Trigonal Au7Ga2 from first principles

This crystal was derived from Ag7Al2 (P-3m1) by replacing Al by Ga, then replacing Ag by Au.

How was it computed?
r2SCAN: meta-GGA DFT (VASP), gave the structure
HSE06: hybrid DFT (VASP), at the r2SCAN geometry
PBEsol: plane-wave DFT (GPAW), relaxed for itself
PET-MAD-S 1.6: machine-learned potential, relaxed for itself

Computing times, on virtual CPUs of a shared Intel Xeon server
Method | k-points | One run
r2SCAN (VASP) | 8×8×4 | not given
r2SCAN (GPAW) | 8×8×4 | 8.3 min on 8 CPUs
PBEsol (GPAW) | 8×8×4 | 2.5 min on 2 CPUs
r2SCAN+D4 (VASP) | 8×8×4 | not given
mBEEF (VASP) | 8×8×4 | not given
HSE06 (VASP) | 8×8×4 | not given
PET-MAD-S 1.6 | n/a | under 1 s on 1 CPU
One run is the wall time to compute the 9-atom cell from scratch, at fixed geometry with those k-points, plus any analysis of its bands, orbitals and charges, which differs between methods. HSE06 (VASP) takes its exact exchange from every second k-point along each axis.

A machine-learned potential finds that this structure, once disturbed, distorts and gains at least 32 meV per atom. HSE06 tends to make a metal's bands too wide and its moments too large, so a GGA is often nearer to measurement. The density of states is a broadened average over interpolated bands, and can be 20% or more from the value at the Fermi level itself.

Where are the atoms?
The crystal is trigonal, P-3m1 (No. 164), with a = 4.632 Å, c = 8.394 Å. Its sites are Ga 2d (2/3, 1/3, 0.170); Au 1a (0, 0, 0), 2c (0, 0, 0.332), 2d (1/3, 2/3, 0.160), 2d (2/3, 1/3, 0.483).

What does the calculation predict?
Method | Formation energy (eV/atom) | Volume per atom (Å³) | Density of states at E_F (states/eV per atom)
r2SCAN | −0.035 | 17.33 | 0.29
HSE06 | n/a | n/a | 0.22
PBEsol | −0.081 | 17.07 | 0.30
PET-MAD-S 1.6 | −0.026 | 17.37 | n/a

It has no band gap in r2SCAN. It has none in HSE06 either.

What is known of its stability?
At 0 K, PET-MAD-S 1.6 finds almost no stiffness against one strain.